Relaxed structures: NaBiHf2O6

One point defect at a time was put into NaBiHf2O6: O vacancy (2-fold site); O vacancy (3-fold site); Na-on-Hf antisite. The perfect cell has 30 atoms. Its lattice was held, and the atoms relaxed.

A neutral O vacancy (2-fold site) in NaBiHf2O6 (C2/m), 30-atom cell, relaxed in r2SCAN:
29
Lattice="3.4041 -2.8557 5.1858 -2.1771 5.7114 5.1696 -7.7582 -2.8557 5.1533" pbc="T T T"
Bi -0.153 0.061 0.275
O -2.544 -1.372 2.548
Na -1.167 2.938 2.797
Hf 1.148 -0.214 3.493
O -3.966 -2.068 4.969
O 0.284 -1.131 5.058
Bi -2.631 -0.365 5.166
O -4.392 0.387 6.091
Hf 0.006 -2.61 6.647
O -1.534 1.388 6.827
O -1.808 -1.417 6.911
Na -3.436 2.62 6.854
O -1.616 4.271 7.127
Na -3.516 -2.955 7.248
Hf -0.097 2.832 7.206
O -7.321 -1.488 7.35
O -7.142 1.499 7.257
Hf -5.75 -0.022 7.409
O 0.44 -1.456 8.172
Hf -1.037 0.018 8.242
Hf -6.147 3.085 8.286
O -5.045 -4.292 8.538
O -4.939 1.413 8.642
O 0.458 1.399 8.564
O -5.141 -1.516 8.686
O -2.124 0.194 9.803
Bi -4.323 0.023 10.449
O -6.603 0.068 10.94
O -3.699 1.569 12.074

A neutral O vacancy (2-fold site) in NaBiHf2O6 (C2/m), 30-atom cell, relaxed in PBEsol:
29
Lattice="3.3943 -2.8449 5.1875 -2.1881 5.6898 5.1827 -7.7706 -2.8449 5.1778" pbc="T T T"
Bi -0.181 0.069 0.285
O -2.526 -1.355 2.566
Na -1.183 2.948 2.772
Hf 1.121 -0.208 3.506
O -3.998 -2.054 4.957
O 0.253 -1.118 5.069
Bi -2.633 -0.363 5.16
O -4.39 0.376 6.123
Hf -0.004 -2.596 6.659
O -1.529 1.381 6.828
O -1.815 -1.425 6.915
Na -3.445 2.601 6.853
Na -3.541 -2.987 7.207
O -1.624 4.258 7.153
O -7.151 1.499 7.25
Hf -0.111 2.825 7.256
O -7.344 -1.477 7.373
Hf -5.762 -0.022 7.425
O 0.424 -1.451 8.197
Hf -1.059 0.007 8.248
Hf -6.149 3.08 8.29
O -5.079 -4.272 8.614
O 0.425 1.394 8.613
O -5.192 -1.502 8.735
O -4.97 1.406 8.66
O -2.15 0.154 9.807
Bi -4.34 0.005 10.47
O -6.579 0.104 11.064
O -3.697 1.566 12.084

A neutral O vacancy (3-fold site) in NaBiHf2O6 (C2/m), 30-atom cell, relaxed in r2SCAN:
29
Lattice="3.4041 -2.8557 5.1858 -2.1771 5.7114 5.1696 -7.7582 -2.8557 5.1533" pbc="T T T"
O -2.849 1.309 3.497
O -5.89 -2.255 4.167
O -0.065 0.38 4.502
Bi -2.18 -0.105 5.202
O -4.277 0.308 5.911
O 1.34 -2.347 6.04
O -7.039 -1.579 6.753
O -1.58 1.304 6.805
Hf -0.101 2.894 6.897
O -1.713 4.127 6.989
Na -3.62 2.605 7.053
Hf -0.061 -2.904 7.178
O -1.595 -1.529 7.216
Hf -5.5 -0.142 7.305
Na 2.293 -0.295 7.378
O -7.032 1.209 7.595
O 0.712 1.345 8.012
O -5.401 3.977 8.236
Hf -6.603 -2.94 8.263
Hf -0.784 0.01 8.324
Na -3.192 -3.074 8.426
O -5.009 -1.722 8.399
O -5.208 -4.51 8.489
O -4.656 1.174 8.709
Hf -6.48 2.334 9.081
O -1.654 0.452 9.972
Bi 1.174 2.794 10.229
Bi -3.773 0.439 10.596
O -6.83 1.026 10.672

A neutral O vacancy (3-fold site) in NaBiHf2O6 (C2/m), 30-atom cell, relaxed in PBEsol:
29
Lattice="3.3943 -2.8449 5.1875 -2.1881 5.6898 5.1827 -7.7706 -2.8449 5.1778" pbc="T T T"
O -3.205 -1.704 3.15
O -2.871 1.316 3.491
O -5.894 -2.252 4.197
O -0.076 0.329 4.496
Bi -2.189 -0.123 5.211
O -4.277 0.294 5.948
O 1.32 -2.411 6.052
O -7.062 -1.54 6.786
O -1.566 1.316 6.817
Hf -0.099 2.891 6.907
O -1.707 4.128 6.946
Na -3.622 2.593 7.075
Hf -0.08 -2.899 7.212
O -1.61 -1.512 7.19
Hf -5.516 -0.128 7.335
Na 2.273 -0.271 7.392
O -7.035 1.252 7.595
O 0.69 1.362 8.077
Hf -6.626 -2.917 8.265
Hf -0.819 0.016 8.331
Na -3.215 -3.062 8.439
O -5.036 -1.702 8.44
O -5.235 -4.476 8.497
O -4.679 1.173 8.742
Hf -6.485 2.333 9.12
O -1.728 0.386 9.971
Bi 1.151 2.779 10.234
Bi -3.829 0.399 10.64
O -6.82 1.007 10.699

A neutral Na-on-Hf antisite in NaBiHf2O6 (C2/m), 30-atom cell, spin-polarized, relaxed in r2SCAN:
30
Lattice="3.4041 -2.8557 5.1858 -2.1771 5.7114 5.1696 -7.7582 -2.8557 5.1533" pbc="T T T"
Na -1.177 2.331 2.548
O -3.163 1.327 3.622
O -2.766 -1.587 3.763
O -0.508 0.406 4.137
Bi -2.314 0.028 5.058
Bi -7.709 -2.714 5.236
O 1.534 -1.253 5.496
O -4.213 -0.006 5.946
Na 0.054 -2.795 6.715
O -1.708 -1.254 6.65
O -1.555 1.402 6.669
O -6.965 -1.507 6.846
O -6.939 1.395 6.957
Hf 0.02 2.793 7.136
Hf -5.589 -0.139 7.27
Na -3.234 -2.953 7.414
O -1.477 4.131 7.501
Na -3.16 2.605 8.146
Hf -1.008 -0.08 8.183
O 0.478 1.279 8.344
Hf -6.462 2.879 8.444
O -4.661 -4.476 8.488
O -5.039 -1.56 8.721
O -5.084 1.278 8.73
Hf -6.413 -3.17 8.933
O -2.359 0.421 9.473
O -7.819 2.871 9.777
Bi -4.308 -0.061 10.454
O -6.416 0.044 10.893
O -3.728 1.221 12.123

A neutral Na-on-Hf antisite in NaBiHf2O6 (C2/m), 30-atom cell, spin-polarized, relaxed in PBEsol:
30
Lattice="3.3943 -2.8449 5.1875 -2.1881 5.6898 5.1827 -7.7706 -2.8449 5.1778" pbc="T T T"
Na -1.172 2.329 2.549
O -3.161 1.335 3.631
O -2.78 -1.594 3.778
O -0.513 0.378 4.15
Bi -2.327 0.021 5.079
Bi -7.733 -2.69 5.248
O 1.557 -1.247 5.467
O -4.237 0.001 5.965
Na 0.046 -2.777 6.715
O -1.721 -1.254 6.686
O -1.556 1.39 6.694
O -6.96 -1.551 6.943
O -6.967 1.369 6.988
Hf 0.001 2.788 7.146
Hf -5.598 -0.142 7.302
Na -3.234 -2.944 7.439
O -1.504 4.123 7.47
Hf -1.032 -0.07 8.216
Na -3.18 2.603 8.165
O 0.433 1.311 8.411
O -4.692 -4.435 8.478
Hf -6.487 2.863 8.467
O -5.036 -1.549 8.756
O -5.112 1.267 8.759
Hf -6.433 -3.142 8.911
O -2.391 0.41 9.497
O -7.85 2.892 9.79
Bi -4.337 -0.077 10.481
O -6.447 0.02 10.924
O -3.74 1.213 12.148
